Relaxed structures: LaScZn2

One point defect at a time was put into LaScZn2: Sc vacancy; Zn interstitial; O interstitial. The perfect cell has 32 atoms. Its lattice was held, and the atoms relaxed.

A neutral Sc vacancy in LaScZn2 (P4/mmm), 32-atom cell, relaxed in r2SCAN:
{"group": "I4/mmm", "cell": {"a": 9.883, "c": 14.495}, "sites": [["La", "4d", 0, 0.5, 0.25], ["La", "4e", 0, 0, 0.2393], ["La", "8f", 0.25, 0.25, 0.25], ["Sc", "2b", 0, 0, 0.5], ["Sc", "4c", 0, 0.5, 0], ["Sc", "8h", 0.2485, 0.2485, 0.5], ["Zn", "16n", 0, 0.2414, 0.0952], ["Zn", "16n", 0, 0.2464, 0.3984]]}

A neutral Sc vacancy in LaScZn2 (P4/mmm), 32-atom cell, relaxed in PBEsol:
{"group": "I4/mmm", "cell": {"a": 9.719, "c": 14.391}, "sites": [["La", "4d", 0, 0.5, 0.25], ["La", "4e", 0, 0, 0.2441], ["La", "8f", 0.25, 0.25, 0.25], ["Sc", "2b", 0, 0, 0.5], ["Sc", "4c", 0, 0.5, 0], ["Sc", "8h", 0.248, 0.248, 0.5], ["Zn", "16n", 0, 0.2356, 0.0954], ["Zn", "16n", 0, 0.247, 0.3972]]}

A neutral Zn interstitial in LaScZn2 (P4/mmm), 32-atom cell, relaxed in r2SCAN:
{"group": "Fmm2", "cell": {"a": 13.977, "b": 14.495, "c": 13.977}, "sites": [["La", "8d", 0.1197, 0, 0.8733], ["La", "8d", 0.1259, 0, 0.6259], ["La", "8d", 0.1405, 0, 0.3922], ["La", "8d", 0.1446, 0, 0.1065], ["Sc", "16e", 0.1227, 0.2455, 0.8749], ["Sc", "16e", 0.1291, 0.2455, 0.6233], ["Zn", "4a", 0, 0, 0.2472], ["Zn", "8c", 0, 0.1489, 0.7449], ["Zn", "8c", 0, 0.1498, 0.0063], ["Zn", "8c", 0, 0.1499, 0.5017], ["Zn", "8c", 0, 0.1612, 0.2441], ["Zn", "16e", 0.2478, 0.1493, 0.2531], ["Zn", "16e", 0.25, 0.1562, 0.4951]]}

A neutral Zn interstitial in LaScZn2 (P4/mmm), 32-atom cell, relaxed in PBEsol:
{"group": "Fmm2", "cell": {"a": 13.745, "b": 14.391, "c": 13.745}, "sites": [["La", "8d", 0.1224, 0, 0.8738], ["La", "8d", 0.1258, 0, 0.625], ["La", "8d", 0.142, 0, 0.3928], ["La", "8d", 0.1446, 0, 0.1059], ["Sc", "16e", 0.1237, 0.2449, 0.8747], ["Sc", "16e", 0.1276, 0.2449, 0.6235], ["Zn", "4a", 0, 0, 0.2481], ["Zn", "8c", 0, 0.1461, 0.7466], ["Zn", "8c", 0, 0.148, 0.0055], ["Zn", "8c", 0, 0.1482, 0.4988], ["Zn", "8c", 0, 0.1615, 0.2459], ["Zn", "16e", 0.2467, 0.1479, 0.2515], ["Zn", "16e", 0.25, 0.1557, 0.9966]]}

A neutral O interstitial in LaScZn2 (P4/mmm), 32-atom cell, relaxed in r2SCAN:
{"group": "Fmm2", "cell": {"a": 13.977, "b": 14.495, "c": 13.977}, "sites": [["La", "8d", 0.1219, 0, 0.8709], ["La", "8d", 0.1225, 0, 0.6275], ["La", "8d", 0.1232, 0, 0.3723], ["La", "8d", 0.1235, 0, 0.1259], ["O", "4a", 0, 0, 0.249], ["Sc", "16e", 0.1254, 0.249, 0.875], ["Sc", "16e", 0.1261, 0.2491, 0.6233], ["Zn", "8c", 0, 0.1492, 0.7487], ["Zn", "8c", 0, 0.1497, 0.498], ["Zn", "8c", 0, 0.1498, 0.0012], ["Zn", "8c", 0, 0.1574, 0.2487], ["Zn", "16e", 0.2484, 0.15, 0.2496], ["Zn", "16e", 0.25, 0.1494, 0.4987]]}
